Relaxed structures: SnSi9

In SnSi9, one Si atom in 45 (site 4 of 5) was replaced by Al or In. All runs used one cell of 50 atoms, in which the atoms and the lattice relaxed.

SnSi9 (Cm), relaxed in r2SCAN:
{"group": "Cm", "cell": {"a": 6.799, "b": 19.632, "c": 3.921, "beta": 125.2}, "sites": [["Si", "2a", 0.0392, 0, 0.5391], ["Si", "4b", 0.2483, 0.2963, 0.7483], ["Si", "4b", 0.2505, 0.1039, 0.7505], ["Si", "4b", 0.4897, 0.1088, 0.4897], ["Si", "4b", 0.4919, 0.3002, 0.4919], ["Sn", "2a", 0.2502, 0.5, 0.7502]]}

SnSi9 (Cm), relaxed in PBEsol:
{"group": "Cm", "cell": {"a": 6.783, "b": 19.584, "c": 3.912, "beta": 125.21}, "sites": [["Si", "2a", 0.0396, 0, 0.5396], ["Si", "4b", 0.2486, 0.2961, 0.7487], ["Si", "4b", 0.2505, 0.104, 0.7505], ["Si", "4b", 0.4897, 0.109, 0.4896], ["Si", "4b", 0.4915, 0.3002, 0.4915], ["Sn", "2a", 0.2496, 0.5, 0.7497]]}

SnSi9 (Cm), relaxed in r2SCAN+rVV10:
{"group": "Cm", "cell": {"a": 6.786, "b": 19.596, "c": 3.913, "beta": 125.2}, "sites": [["Si", "2a", 0.0392, 0, 0.5392], ["Si", "4b", 0.2484, 0.2963, 0.7484], ["Si", "4b", 0.2505, 0.1039, 0.7505], ["Si", "4b", 0.4897, 0.1088, 0.4897], ["Si", "4b", 0.4918, 0.3002, 0.4918], ["Sn", "2a", 0.25, 0.5, 0.75]]}

SnSi9 (Cm), relaxed in HSE06:
{"group": "Cm", "cell": {"a": 6.792, "b": 19.606, "c": 3.917, "beta": 125.21}, "sites": [["Si", "2a", 0.4612, 0.5, 0.4613], ["Si", "4b", 0.0082, 0.1998, 0.5082], ["Si", "4b", 0.0102, 0.3913, 0.5101], ["Si", "4b", 0.2495, 0.3961, 0.2494], ["Si", "4b", 0.2517, 0.2037, 0.2517], ["Sn", "2a", 0.2499, 0, 0.25]]}

Al substituting for Si (site 4 of 5) in SnSi9 (Cm), 1 in 45, relaxed in r2SCAN:
50
Lattice="-7.8394 0.001 5.5602 5.8854 9.8352 2.7901 -5.8856 9.8345 -2.787" pbc="T T T"
Si -3.926 7.783 -1.384
Si -3.896 11.877 -1.397
Si -1.945 3.928 -0.057
Si -5.888 7.691 -0.051
Si -1.965 7.684 -0.06
Si -5.855 11.972 -0.069
Si -1.951 11.974 -0.055
Si -1.968 15.742 -0.05
Si -1.886 2.039 1.36
Si -5.876 5.819 1.381
Si -1.962 5.822 1.386
Si 1.952 5.837 1.396
Sn -9.797 9.827 1.373
Sn -5.892 9.836 1.387
Sn -1.97 9.822 1.372
Sn 1.964 9.837 1.402
Si -5.884 13.839 1.38
Si 1.96 13.833 1.395
Si -1.968 13.85 1.372
Si -1.959 17.623 1.399
Al -3.926 2.167 2.705
Si -7.837 5.907 2.726
Si -3.922 5.916 2.75
Si -0.006 5.905 2.747
Si -7.841 13.782 2.749
Si -3.924 13.763 2.735
Si -0.022 13.766 2.729
Si -3.923 17.519 2.744
Si -11.757 9.822 3.002
Si -7.859 9.82 3.01
Si -3.924 9.846 3.005
Si -0.023 9.831 2.997
Si 3.945 9.83 3.003
Si -7.828 4.01 4.148
Si -0.055 11.877 4.143
Si -3.91 4.062 4.211
Si -7.832 7.783 4.18
Si -3.918 7.807 4.173
Si 0.009 7.794 4.182
Si -7.842 11.876 4.167
Si -3.943 11.883 4.178
Si -3.916 15.65 4.167
Si -7.828 15.67 4.176
Si -5.878 3.948 5.527
Si -5.876 7.695 5.514
Si -1.955 7.687 5.507
Si -5.894 11.973 5.511
Si -1.984 11.976 5.496
Si -5.875 15.738 5.53
Sn -1.934 9.831 6.937

Al substituting for Si (site 4 of 5) in SnSi9 (Cm), 1 in 45, relaxed in PBEsol:
50
Lattice="-7.8203 0.0011 5.545 5.8716 9.8108 2.7835 -5.8718 9.8099 -2.7798" pbc="T T T"
Si -3.917 7.763 -1.38
Si -3.884 11.848 -1.393
Si -1.939 3.916 -0.059
Si -1.96 7.659 -0.06
Si -5.838 11.945 -0.068
Si -1.945 11.948 -0.054
Si -1.964 15.705 -0.053
Si -5.874 7.668 -0.05
Si -1.879 2.034 1.357
Si -5.861 5.798 1.378
Si -1.958 5.8 1.384
Si 1.946 5.818 1.395
Sn -9.775 9.805 1.362
Sn -5.879 9.811 1.381
Sn -1.966 9.796 1.364
Sn 1.96 9.812 1.397
Si -5.87 13.809 1.378
Si -1.964 13.822 1.369
Si 1.956 13.803 1.395
Si -1.955 17.577 1.396
Al -3.915 2.173 2.695
Si -7.817 5.895 2.716
Si -3.913 5.904 2.74
Si -0.007 5.892 2.739
Si -7.82 13.745 2.741
Si -3.915 13.727 2.726
Si -0.023 13.73 2.719
Si -3.914 17.47 2.738
Si -11.728 9.798 2.995
Si -7.843 9.795 3.004
Si -3.914 9.823 3
Si -0.024 9.805 2.992
Si 3.937 9.804 2.998
Si -7.808 4.006 4.137
Si -0.057 11.848 4.133
Si -3.9 4.061 4.205
Si -7.812 7.762 4.169
Si -3.908 7.787 4.162
Si 0.01 7.773 4.173
Si -7.823 11.847 4.156
Si -3.935 11.856 4.169
Si -7.807 15.625 4.168
Si -3.907 15.605 4.158
Si -5.865 3.936 5.511
Si -5.861 7.672 5.499
Si -1.95 7.662 5.492
Si -5.881 11.947 5.497
Si -1.981 11.95 5.483
Si -5.859 15.7 5.516
Sn -1.928 9.805 6.915

Al substituting for Si (site 4 of 5) in SnSi9 (Cm), 1 in 45, relaxed in r2SCAN+rVV10:
50
Lattice="-7.8236 0.001 5.5492 5.8738 9.817 2.7848 -5.874 9.8164 -2.7818" pbc="T T T"
Si -3.918 7.769 -1.381
Si -3.888 11.855 -1.394
Si -1.941 3.92 -0.057
Si -5.876 7.676 -0.05
Si -1.961 7.669 -0.06
Si -5.843 11.951 -0.068
Si -1.947 11.953 -0.055
Si -1.964 15.714 -0.051
Si -1.882 2.035 1.357
Si -5.864 5.807 1.378
Si -1.958 5.81 1.384
Si 1.947 5.826 1.394
Sn -9.778 9.809 1.368
Sn -5.88 9.818 1.383
Sn -1.966 9.803 1.368
Sn 1.96 9.818 1.398
Si -5.872 13.814 1.378
Si -1.964 13.826 1.369
Si 1.956 13.809 1.393
Si -1.956 17.591 1.396
Al -3.918 2.165 2.7
Si -7.821 5.897 2.72
Si -3.914 5.906 2.744
Si -0.006 5.895 2.742
Si -3.916 13.736 2.729
Si -0.022 13.74 2.723
Si -7.825 13.755 2.743
Si -3.916 17.485 2.739
Si -11.734 9.804 2.996
Si -7.843 9.802 3.004
Si -3.916 9.828 3
Si -0.023 9.812 2.991
Si 3.937 9.811 2.998
Si -7.812 4.004 4.14
Si -0.055 11.854 4.135
Si -3.902 4.056 4.204
Si -7.816 7.769 4.171
Si -3.91 7.793 4.165
Si 0.009 7.78 4.174
Si -7.827 11.854 4.159
Si -3.936 11.861 4.17
Si -7.812 15.64 4.169
Si -3.908 15.619 4.159
Si -5.866 3.94 5.516
Si -5.864 7.68 5.503
Si -1.951 7.672 5.496
Si -5.883 11.951 5.5
Si -1.981 11.955 5.486
Si -5.863 15.709 5.519
Sn -1.93 9.812 6.922

Al substituting for Si (site 4 of 5) in SnSi9 (Cm), 1 in 45, relaxed in HSE06:
50
Lattice="-7.8054 -0.0079 5.5747 5.8589 9.8303 2.7804 -5.8478 9.8271 -2.7925" pbc="T T T"
Si -3.909 7.775 -1.384
Si -3.877 11.872 -1.409
Si -1.922 3.924 -0.065
Si -1.948 7.67 -0.057
Si -5.821 11.963 -0.071
Si -1.934 11.968 -0.059
Si -1.948 15.733 -0.059
Si -5.852 7.674 -0.046
Si -1.889 2.046 1.349
Si -5.847 5.811 1.383
Si -1.953 5.81 1.385
Si 1.941 5.83 1.392
Sn -9.754 9.817 1.362
Sn -5.865 9.827 1.371
Sn -1.959 9.815 1.355
Sn 1.958 9.829 1.382
Si -5.851 13.827 1.376
Si -1.953 13.845 1.363
Si 1.958 13.831 1.383
Si -1.947 17.611 1.389
Al -3.898 2.164 2.717
Si -7.793 5.894 2.731
Si -0.004 5.898 2.747
Si -3.898 13.748 2.733
Si -7.796 13.769 2.75
Si -0.012 13.755 2.72
Si -3.893 17.497 2.744
Si -3.9 5.906 2.754
Si -11.683 9.8 3.027
Si -7.811 9.804 3.024
Si -3.898 9.834 3.016
Si -0.012 9.822 3.007
Si 3.94 9.824 3.005
Si -0.057 11.872 4.13
Si -7.79 4.01 4.155
Si -3.899 4.06 4.216
Si -7.798 7.769 4.184
Si -3.902 7.793 4.173
Si 0.005 7.781 4.18
Si -7.804 11.865 4.165
Si -3.92 11.873 4.175
Si -3.894 15.633 4.162
Si -7.785 15.651 4.178
Si -5.849 3.939 5.538
Si -5.847 7.678 5.524
Si -1.944 7.675 5.513
Si -5.86 11.959 5.519
Si -1.962 11.965 5.504
Si -5.838 15.719 5.533
Sn -1.923 9.818 6.929

In substituting for Si (site 4 of 5) in SnSi9 (Cm), 1 in 45, relaxed in r2SCAN:
50
Lattice="-7.8573 0.0021 5.5699 5.8992 9.8544 2.7976 -5.8989 9.852 -2.7897" pbc="T T T"
Si -3.94 7.793 -1.377
Si -3.888 11.902 -1.396
Si -1.939 3.943 -0.067
Si -1.972 7.693 -0.063
Si -5.843 11.994 -0.065
Si -1.949 11.996 -0.05
Si -5.902 7.7 -0.044
Si -1.974 15.774 -0.05
Si -1.807 2.036 1.308
Si -5.89 5.827 1.387
Si -1.966 5.832 1.391
Si 1.951 5.857 1.409
Sn -9.817 9.76 1.435
Sn -1.985 9.832 1.366
Sn -5.904 9.852 1.391
Sn 1.967 9.859 1.408
Si -5.898 13.867 1.384
Si -1.979 13.883 1.369
Si 1.964 13.858 1.401
Si -1.96 17.654 1.407
In -3.935 2.169 2.71
Si -7.853 5.924 2.728
Si -3.935 13.785 2.742
Si -0.032 13.801 2.725
Si -3.932 17.529 2.745
Si -3.931 5.948 2.757
Si -0.008 5.921 2.757
Si -7.848 13.82 2.773
Si -11.799 9.838 3.023
Si -7.857 9.833 3.034
Si -0.036 9.836 2.986
Si 3.965 9.836 2.994
Si -3.934 9.872 3.012
Si -7.839 4.027 4.146
Si -0.137 11.892 4.097
Si -7.843 7.794 4.198
Si -3.927 7.835 4.183
Si 0.005 7.809 4.193
Si -7.862 11.901 4.179
Si -3.968 11.908 4.187
Si -7.838 15.707 4.197
Si -3.925 15.669 4.177
Si -3.916 4.151 4.278
Si -5.886 7.711 5.531
Si -1.959 7.699 5.515
Si -5.915 11.998 5.523
Si -2.013 12.001 5.508
Si -5.884 15.771 5.549
Si -5.899 3.969 5.551
Sn -1.93 9.845 6.94

In substituting for Si (site 4 of 5) in SnSi9 (Cm), 1 in 45, relaxed in PBEsol:
50
Lattice="-7.8369 0.0022 5.5541 5.8846 9.829 2.7906 -5.8842 9.8264 -2.7823" pbc="T T T"
Si -3.931 7.772 -1.373
Si -3.876 11.872 -1.392
Si -1.933 3.931 -0.07
Si -1.966 7.667 -0.064
Si -5.825 11.966 -0.064
Si -1.97 15.735 -0.053
Si -5.887 7.675 -0.043
Si -1.943 11.969 -0.048
Si -1.802 2.03 1.306
Si -5.874 5.805 1.384
Si -1.961 5.811 1.389
Si 1.945 5.837 1.407
Sn -9.793 9.739 1.424
Sn -5.889 9.826 1.385
Sn -1.98 9.805 1.358
Sn 1.962 9.833 1.403
Si -5.883 13.836 1.382
Si 1.96 13.826 1.401
Si -1.974 13.853 1.367
Si -1.955 17.606 1.404
In -3.923 2.175 2.701
Si -7.832 5.912 2.717
Si -3.921 5.935 2.746
Si -0.01 5.908 2.748
Si -3.925 13.748 2.732
Si -0.032 13.763 2.715
Si -3.922 17.479 2.738
Si -7.826 13.782 2.764
Si -11.77 9.813 3.016
Si -7.839 9.808 3.027
Si -3.922 9.848 3.007
Si -0.037 9.81 2.981
Si 3.957 9.809 2.989
Si -7.819 4.023 4.135
Si -0.135 11.861 4.088
Si -7.821 7.772 4.186
Si -3.917 7.815 4.171
Si 0.006 7.788 4.183
Si -7.842 11.871 4.167
Si -3.959 11.88 4.177
Si -3.915 15.623 4.168
Si -7.817 15.66 4.189
Si -3.906 4.149 4.27
Si -5.886 3.957 5.534
Si -5.869 7.687 5.516
Si -1.954 7.672 5.499
Si -5.901 11.97 5.509
Si -2.01 11.974 5.495
Si -5.867 15.732 5.534
Sn -1.925 9.818 6.916

In substituting for Si (site 4 of 5) in SnSi9 (Cm), 1 in 45, relaxed in r2SCAN+rVV10:
50
Lattice="-7.8409 0.0021 5.5584 5.8871 9.8356 2.7921 -5.8869 9.8332 -2.7843" pbc="T T T"
Si -3.932 7.778 -1.375
Si -3.88 11.879 -1.393
Si -1.935 3.935 -0.068
Si -1.967 7.677 -0.063
Si -5.831 11.971 -0.064
Si -1.97 15.745 -0.05
Si -5.89 7.684 -0.044
Si -1.945 11.974 -0.049
Si -1.803 2.031 1.305
Si -5.878 5.815 1.385
Si -1.962 5.82 1.389
Si 1.947 5.845 1.407
Sn -9.797 9.743 1.43
Sn -5.892 9.833 1.387
Sn -1.981 9.813 1.362
Sn 1.963 9.84 1.404
Si -5.886 13.842 1.382
Si 1.96 13.832 1.399
Si -1.975 13.858 1.367
Si -1.956 17.62 1.404
In -3.927 2.166 2.704
Si -7.836 5.914 2.722
Si -3.927 13.758 2.736
Si -0.032 13.774 2.719
Si -3.924 17.495 2.739
Si -3.922 5.937 2.75
Si -0.009 5.91 2.751
Si -7.831 13.792 2.767
Si -11.775 9.819 3.016
Si -7.841 9.815 3.028
Si -0.035 9.817 2.981
Si 3.957 9.817 2.989
Si -3.925 9.854 3.006
Si -7.823 4.02 4.138
Si -0.136 11.869 4.089
Si -7.826 7.779 4.189
Si -3.919 7.821 4.174
Si 0.005 7.794 4.184
Si -7.846 11.878 4.17
Si -3.96 11.885 4.179
Si -3.917 15.638 4.169
Si -7.822 15.676 4.19
Si -3.908 4.145 4.27
Si -5.887 3.96 5.539
Si -5.873 7.696 5.52
Si -1.955 7.683 5.504
Si -5.903 11.976 5.512
Si -2.009 11.979 5.498
Si -5.871 15.742 5.538
Sn -1.926 9.826 6.924

In substituting for Si (site 4 of 5) in SnSi9 (Cm), 1 in 45, relaxed in HSE06:
50
Lattice="-7.8365 -0.0022 5.5776 5.8802 9.8469 2.7889 -5.8754 9.8444 -2.79" pbc="T T T"
Si -3.931 7.785 -1.373
Si -3.88 11.894 -1.401
Si -1.924 3.94 -0.074
Si -1.961 7.682 -0.06
Si -5.826 11.984 -0.064
Si -1.94 11.987 -0.051
Si -1.963 15.764 -0.054
Si -5.88 7.687 -0.039
Si -1.811 2.038 1.298
Si -5.873 5.821 1.39
Si -1.961 5.822 1.39
Si 1.942 5.85 1.407
Sn -9.793 9.751 1.431
Sn -5.888 9.844 1.382
Sn -1.98 9.825 1.357
Sn 1.962 9.849 1.394
Si -5.88 13.855 1.383
Si -1.972 13.874 1.364
Si 1.961 13.851 1.392
Si -1.955 17.64 1.401
In -3.917 2.165 2.721
Si -7.826 5.915 2.731
Si -3.921 13.771 2.74
Si -0.028 13.79 2.717
Si -3.915 17.51 2.744
Si -3.917 5.941 2.758
Si -0.009 5.915 2.756
Si -7.822 13.808 2.774
Si -11.755 9.82 3.041
Si -7.828 9.821 3.042
Si -0.029 9.828 2.991
Si 3.962 9.828 2.989
Si -3.918 9.862 3.017
Si -7.816 4.027 4.149
Si -0.141 11.885 4.085
Si -7.823 7.783 4.2
Si -3.919 7.825 4.181
Si 0.001 7.797 4.19
Si -7.841 11.89 4.177
Si -3.956 11.897 4.184
Si -7.814 15.69 4.198
Si -3.914 15.653 4.173
Si -3.913 4.15 4.28
Si -5.868 7.699 5.536
Si -1.953 7.689 5.516
Si -5.895 11.985 5.527
Si -1.999 11.989 5.511
Si -5.864 15.755 5.549
Si -5.883 3.964 5.558
Sn -1.923 9.833 6.931
